Computed properties of HfZrTiS6 (R3)

This crystal was derived from HfZrTiSe6 (R3; itself made from HfSe2 by substitution) by replacing Se by S.

How was it computed?
We optimised the atoms and lattice with plane-wave PBE+D3(BJ) in VASP, keeping the symmetry. We then ran rSCAN (GPAW) and LDA (GPAW) on the result.

Computing times, on virtual CPUs of a shared server
Method | k-points | One run
PBE+D3(BJ) (VASP) | 7×7×7 | not given
LDA (GPAW) | 7×7×7 | 1.9 min on 8 CPUs
rSCAN (GPAW) | 7×7×7 | 6.2 min on 8 CPUs
One run is the wall time to compute the 9-atom cell from scratch, at fixed geometry with those k-points, plus any analysis of its bands, orbitals and charges, which differs between methods.

The formation energy's elemental references include the S8 molecule.

Where are the atoms?
data_HfZrTiS6
_symmetry_space_group_name_H-M 'R3'
_symmetry_Int_Tables_number 146
_cell_length_a 6.128
_cell_length_b 6.128
_cell_length_c 16.991
_cell_angle_alpha 90
_cell_angle_beta 90
_cell_angle_gamma 120
loop_
_atom_site_label
_atom_site_fract_x
_atom_site_fract_y
_atom_site_fract_z
Ti1 0 0 0
S1 0.3441 0.0134 0.2482
S2 0.3197 0.3227 0.0851
Zr1 0 0 0.6668
Hf1 0 0 0.3333

Hf has 6 S at 2.52 Å; Zr has 6 S at 2.54 Å; Ti has 6 S at 2.44 Å.

What does the calculation predict?
Property | PBE+D3(BJ) | rSCAN | LDA
Band gap (eV) | 0.32 | 0.56 | 0.21
Formation energy (eV/atom) | −1.573 | n/a | n/a
Volume per atom (Å³) | 20.47 | n/a | n/a
Harmonic-mean electron mass (m_e) | 0.577 | 0.620 | n/a
Harmonic-mean hole mass (m_e) | 0.53 | 0.55 | n/a

In PBE+D3(BJ) the gap is indirect; the valence edge is mainly S p; the conduction edge is mainly Ti d and Zr d.